Relaxed structures: TaNbAsP

In TaNbAsP, one Ta atom in 8 (site 1 of 2) was replaced by Ti, V or Zr. All runs used one cell of 32 atoms, in which the atoms and the lattice relaxed.

TaNbAsP (Pc), relaxed in r2SCAN:
{"group": "Pc", "cell": {"a": 4.795, "b": 9.589, "c": 6.273, "beta": 112.44}, "sites": [["As", "2a", 0.0858, 0.3115, 0.6684], ["As", "2a", 0.0867, 0.1886, 0.1667], ["Nb", "2a", 0.504, 0.3155, 0.5005], ["Nb", "2a", 0.9939, 0.0603, 0.4986], ["P", "2a", 0.58, 0.4364, 0.1637], ["P", "2a", 0.5806, 0.0632, 0.6637], ["Ta", "2a", 0.5065, 0.1848, 0.0002], ["Ta", "2a", 0.9929, 0.4401, 0.9991]]}

TaNbAsP (Pc), relaxed in PBEsol:
{"group": "Pc", "cell": {"a": 4.771, "b": 9.541, "c": 6.204, "beta": 112.6}, "sites": [["As", "2a", 0.0855, 0.3111, 0.6676], ["As", "2a", 0.0873, 0.1885, 0.1668], ["Nb", "2a", 0.5045, 0.3156, 0.5011], ["Nb", "2a", 0.9942, 0.0601, 0.4991], ["P", "2a", 0.5789, 0.4363, 0.1632], ["P", "2a", 0.5803, 0.0635, 0.6628], ["Ta", "2a", 0.5071, 0.1846, 0.0007], ["Ta", "2a", 0.9927, 0.4401, 0.9997]]}

TaNbAsP (Pc), relaxed in r2SCAN+rVV10:
{"group": "Pc", "cell": {"a": 4.786, "b": 9.57, "c": 6.254, "beta": 112.47}, "sites": [["As", "2a", 0.0857, 0.3115, 0.6683], ["As", "2a", 0.0867, 0.1886, 0.1666], ["Nb", "2a", 0.5041, 0.3155, 0.5006], ["Nb", "2a", 0.994, 0.0603, 0.4987], ["P", "2a", 0.58, 0.4364, 0.1637], ["P", "2a", 0.5805, 0.0632, 0.6636], ["Ta", "2a", 0.5065, 0.1848, 0.0003], ["Ta", "2a", 0.993, 0.4401, 0.9992]]}

Ti substituting for Ta (site 1 of 2) in TaNbAsP (Pc), 1 in 8, relaxed in r2SCAN:
32
Lattice="-2.3967 -0.0005 -5.7952 7.187 -0.001 -5.7939 0.0005 -9.588 -0.001" pbc="T T T"
As 3.587 -6.603 -9.676
As 3.601 -1.818 -9.645
Nb 3.617 -9.01 -8.685
Nb 5.971 -6.565 -8.699
Ta 3.624 -4.224 -8.689
Ti 5.958 -1.772 -8.691
As 2.378 -7.784 -6.76
As 2.393 -2.987 -6.771
P 4.799 -0.604 -6.757
P 0.01 -5.405 -6.745
P 4.801 -5.4 -6.746
P 0 -0.609 -6.742
Ta -0.036 -7.82 -5.79
Ta 4.758 -7.824 -5.794
Ta -2.363 -5.357 -5.795
Ta 2.429 -5.368 -5.792
Nb -0.025 -3.029 -5.794
Nb 4.771 -3.028 -5.783
Nb -2.369 -0.571 -5.781
Nb 2.423 -0.582 -5.783
As 1.192 -6.602 -3.877
As 1.163 -1.802 -3.855
P -1.183 -8.989 -3.841
P 3.604 -8.987 -3.847
P -1.196 -4.184 -3.845
P 3.603 -4.184 -3.846
Nb 1.224 -9.01 -2.891
Nb 3.576 -6.564 -2.895
Ta 1.229 -4.222 -2.897
Ta 3.562 -1.773 -2.901
As -0.017 -7.781 -0.968
As -0.013 -2.975 -1.004

Ti substituting for Ta (site 1 of 2) in TaNbAsP (Pc), 1 in 8, relaxed in PBEsol:
32
Lattice="-2.3815 -0.0013 -5.7221 7.1522 -0.0002 -5.7253 -0.0011 -9.5369 -0.0017" pbc="T T T"
As 3.571 -6.571 -9.554
As 3.588 -1.807 -9.525
Nb 3.601 -8.963 -8.583
Nb 5.942 -6.527 -8.599
Ta 3.609 -4.202 -8.585
Ti 5.93 -1.76 -8.59
As 2.364 -7.745 -6.679
P 0.015 -5.378 -6.659
P 4.783 -5.372 -6.662
As 2.381 -2.969 -6.683
P 0.003 -0.611 -6.654
P 4.779 -0.609 -6.675
Ta -0.034 -7.78 -5.721
Ta 4.735 -7.783 -5.729
Ta -2.347 -5.33 -5.725
Ta 2.42 -5.342 -5.725
Nb -0.023 -3.014 -5.726
Nb 4.75 -3.012 -5.715
Nb -2.355 -0.569 -5.71
Nb 2.413 -0.58 -5.714
P -1.178 -8.944 -3.785
P 3.584 -8.935 -3.798
As 1.185 -6.569 -3.825
P -1.185 -4.152 -3.792
P 3.588 -4.16 -3.798
As 1.15 -1.789 -3.806
Nb 1.219 -8.961 -2.858
Nb 3.557 -6.528 -2.866
Ta 1.225 -4.198 -2.865
Ta 3.544 -1.762 -2.872
As -0.021 -7.739 -0.957
As -0.017 -2.953 -0.99

Ti substituting for Ta (site 1 of 2) in TaNbAsP (Pc), 1 in 8, relaxed in r2SCAN+rVV10:
32
Lattice="-2.3919 -0.0001 -5.7753 7.1738 -0.0013 -5.7746 0.0012 -9.5698 -0.0007" pbc="T T T"
As 3.581 -6.591 -9.643
As 3.595 -1.814 -9.612
Nb 3.611 -8.993 -8.656
Nb 5.961 -6.552 -8.67
Ta 3.617 -4.216 -8.659
Ti 5.948 -1.769 -8.662
As 2.374 -7.769 -6.736
P 0.01 -5.395 -6.722
P 4.793 -5.39 -6.723
As 2.388 -2.982 -6.747
P 0.001 -0.608 -6.719
P 4.791 -0.604 -6.735
Ta -0.035 -7.804 -5.771
Ta 4.75 -7.809 -5.775
Ta 2.425 -5.358 -5.773
Ta -2.358 -5.347 -5.776
Nb -0.024 -3.023 -5.775
Nb 4.763 -3.022 -5.764
Nb -2.365 -0.569 -5.761
Nb 2.419 -0.582 -5.764
As 1.191 -6.589 -3.863
P -1.18 -8.973 -3.826
P 3.598 -8.97 -3.833
P -1.193 -4.174 -3.831
P 3.596 -4.176 -3.833
As 1.16 -1.798 -3.841
Nb 1.223 -8.992 -2.881
Nb 3.571 -6.552 -2.886
Ta 1.226 -4.213 -2.887
Ta 3.556 -1.77 -2.892
As -0.017 -7.765 -0.964
As -0.014 -2.969 -1

V substituting for Ta (site 1 of 2) in TaNbAsP (Pc), 1 in 8, relaxed in r2SCAN:
32
Lattice="-2.3894 -0.0047 -5.7798 7.1712 0.0069 -5.7812 -0.0116 -9.5709 -0.003" pbc="T T T"
As 3.575 -6.593 -9.655
As 3.623 -1.817 -9.606
Nb 3.61 -9 -8.669
Nb 5.951 -6.543 -8.674
Ta 3.604 -4.219 -8.668
V 5.941 -1.756 -8.674
P 4.808 -0.623 -6.755
As 2.366 -7.774 -6.748
P -0.001 -5.394 -6.728
P 4.78 -5.389 -6.727
As 2.377 -2.983 -6.749
P 0.007 -0.608 -6.725
Ta -0.037 -7.81 -5.774
Ta 4.746 -7.81 -5.793
Ta 2.414 -5.364 -5.78
Ta -2.368 -5.341 -5.782
Nb -0.034 -3.017 -5.785
Nb 4.768 -3.01 -5.777
Nb -2.365 -0.579 -5.764
Nb 2.419 -0.586 -5.77
As 1.178 -6.587 -3.865
P -1.187 -9.005 -3.817
P 3.588 -8.971 -3.846
P 3.585 -4.173 -3.842
P -1.203 -4.141 -3.825
As 1.123 -1.793 -3.835
Nb 1.217 -8.987 -2.884
Nb 3.561 -6.549 -2.897
Ta 1.219 -4.207 -2.891
Ta 3.552 -1.769 -2.897
As -0.018 -7.76 -0.96
As -0.037 -2.949 -1.023

V substituting for Ta (site 1 of 2) in TaNbAsP (Pc), 1 in 8, relaxed in PBEsol:
32
Lattice="-2.3772 -0.0049 -5.7054 7.1361 0.0072 -5.7072 -0.0121 -9.5242 -0.0031" pbc="T T T"
As 3.557 -6.564 -9.527
As 3.607 -1.808 -9.483
Nb 3.591 -8.957 -8.563
Nb 5.92 -6.51 -8.567
Ta 3.587 -4.199 -8.558
V 5.909 -1.744 -8.563
As 2.353 -7.739 -6.662
As 2.363 -2.967 -6.657
P 4.786 -0.625 -6.668
P 0.003 -5.369 -6.637
P 4.761 -5.365 -6.636
P 0.009 -0.607 -6.633
Ta -0.038 -7.773 -5.701
Ta 4.722 -7.774 -5.723
Ta -2.354 -5.313 -5.71
Ta 2.404 -5.339 -5.71
Nb -0.038 -3.002 -5.715
Nb 4.743 -2.997 -5.706
Nb -2.351 -0.575 -5.693
Nb 2.407 -0.583 -5.699
P -1.182 -8.962 -3.76
P 3.569 -8.923 -3.792
As 1.171 -6.557 -3.81
P 3.571 -4.153 -3.79
P -1.195 -4.114 -3.77
As 1.111 -1.781 -3.785
Nb 3.543 -6.517 -2.863
Ta 1.217 -4.187 -2.859
Ta 3.533 -1.76 -2.865
Nb 1.211 -8.944 -2.848
As -0.039 -2.93 -1.011
As -0.02 -7.72 -0.947

V substituting for Ta (site 1 of 2) in TaNbAsP (Pc), 1 in 8, relaxed in r2SCAN+rVV10:
32
Lattice="-2.3848 -0.0046 -5.759 7.1584 0.0067 -5.7607 -0.0113 -9.5537 -0.003" pbc="T T T"
As 3.569 -6.581 -9.62
As 3.618 -1.814 -9.572
Nb 3.604 -8.983 -8.639
Nb 5.94 -6.532 -8.644
Ta 3.596 -4.211 -8.637
V 5.931 -1.753 -8.643
As 2.363 -7.76 -6.723
P -0.001 -5.385 -6.703
P 4.771 -5.38 -6.702
As 2.373 -2.978 -6.724
P 0.008 -0.607 -6.7
P 4.8 -0.623 -6.731
Ta -0.036 -7.795 -5.753
Ta 4.739 -7.796 -5.773
Ta 2.409 -5.355 -5.76
Ta -2.364 -5.331 -5.762
Nb -0.034 -3.012 -5.765
Nb 4.759 -3.005 -5.757
Nb 2.415 -0.586 -5.75
Nb -2.36 -0.579 -5.744
As 1.176 -6.575 -3.85
P -1.184 -8.99 -3.802
P 3.582 -8.954 -3.832
P 3.578 -4.166 -3.828
P -1.201 -4.132 -3.81
As 1.12 -1.789 -3.821
Nb 1.216 -8.97 -2.874
Nb 3.555 -6.538 -2.887
Ta 1.217 -4.199 -2.882
Ta 3.546 -1.767 -2.888
As -0.018 -7.745 -0.956
As -0.037 -2.944 -1.019

Zr substituting for Ta (site 1 of 2) in TaNbAsP (Pc), 1 in 8, relaxed in r2SCAN:
32
Lattice="-2.4078 0.0026 -5.8212 7.2146 -0.0053 -5.8176 0.0078 -9.6185 0.0011" pbc="T T T"
As 3.601 -6.623 -9.711
As 3.555 -1.812 -9.711
Nb 3.627 -9.031 -8.715
Nb 5.997 -6.593 -8.736
Ta 3.643 -4.238 -8.731
Zr 5.986 -1.789 -8.722
As 2.391 -7.799 -6.786
P 0.017 -5.424 -6.777
P 4.823 -5.419 -6.777
As 2.412 -2.995 -6.807
P -0.008 -0.608 -6.772
P 4.788 -0.577 -6.746
Ta -0.035 -7.837 -5.825
Ta 4.775 -7.837 -5.807
Ta -2.365 -5.397 -5.819
Ta 2.444 -5.378 -5.815
Nb -0.002 -3.049 -5.82
Nb 4.783 -3.049 -5.808
Nb -2.384 -0.567 -5.81
Nb 2.426 -0.573 -5.81
P -1.193 -8.967 -3.881
P 3.618 -9.011 -3.856
As 1.203 -6.623 -3.896
P -1.186 -4.248 -3.878
P 3.621 -4.199 -3.859
As 1.226 -1.819 -3.893
Nb 1.235 -9.039 -2.909
Nb 3.594 -6.586 -2.906
Ta 1.241 -4.24 -2.902
Ta 3.578 -1.776 -2.904
As -0.018 -7.814 -0.979
As 0.021 -3.018 -0.949

Zr substituting for Ta (site 1 of 2) in TaNbAsP (Pc), 1 in 8, relaxed in PBEsol:
32
Lattice="-2.3929 0.0024 -5.7499 7.1767 -0.0052 -5.7491 0.0076 -9.5652 0.0008" pbc="T T T"
As 3.584 -6.59 -9.589
As 3.54 -1.8 -9.592
Nb 3.61 -8.983 -8.613
Nb 5.966 -6.554 -8.634
Ta 3.627 -4.214 -8.63
Zr 5.955 -1.777 -8.622
As 2.377 -7.757 -6.707
P 0.022 -5.395 -6.692
P 4.803 -5.389 -6.694
As 2.4 -2.974 -6.721
P -0.008 -0.61 -6.685
P 4.766 -0.583 -6.662
Ta -0.033 -7.795 -5.758
Ta -2.349 -5.368 -5.751
Nb 0.001 -3.034 -5.753
Ta 4.75 -7.795 -5.742
Ta 2.434 -5.35 -5.748
Nb 4.76 -3.03 -5.742
Nb -2.372 -0.564 -5.74
Nb 2.414 -0.569 -5.743
P 3.599 -8.958 -3.806
P -1.188 -8.919 -3.826
As 1.196 -6.589 -3.845
P -1.173 -4.217 -3.827
P 3.606 -4.173 -3.81
As 1.213 -1.808 -3.846
Nb 1.229 -8.99 -2.877
Nb 3.574 -6.548 -2.876
Ta 1.235 -4.215 -2.87
Ta 3.558 -1.764 -2.873
As -0.021 -7.773 -0.969
As 0.018 -2.995 -0.934

Zr substituting for Ta (site 1 of 2) in TaNbAsP (Pc), 1 in 8, relaxed in r2SCAN+rVV10:
32
Lattice="-2.4028 0.0031 -5.8011 7.2014 -0.0062 -5.7983 0.0093 -9.6001 0.0013" pbc="T T T"
As 3.596 -6.611 -9.677
As 3.55 -1.809 -9.678
Nb 3.622 -9.014 -8.685
Nb 5.988 -6.581 -8.706
Ta 3.637 -4.23 -8.702
Zr 5.977 -1.786 -8.693
As 2.388 -7.784 -6.763
P 0.018 -5.414 -6.754
P 4.815 -5.409 -6.754
As 2.408 -2.989 -6.783
P -0.007 -0.608 -6.749
P 4.78 -0.578 -6.723
Ta -0.032 -7.822 -5.806
Ta 4.769 -7.823 -5.789
Ta -2.36 -5.386 -5.799
Ta 2.44 -5.369 -5.796
Nb 0 -3.043 -5.801
Nb 4.775 -3.043 -5.79
Nb -2.38 -0.565 -5.79
Nb 2.422 -0.572 -5.791
P -1.189 -8.95 -3.866
As 1.202 -6.61 -3.882
P -1.183 -4.238 -3.864
As 1.224 -1.816 -3.879
P 3.614 -8.993 -3.842
P 3.615 -4.191 -3.845
Nb 1.234 -9.021 -2.899
Nb 3.589 -6.574 -2.896
Ta 1.239 -4.231 -2.892
Ta 3.572 -1.773 -2.894
As -0.017 -7.8 -0.975
As 0.021 -3.012 -0.945
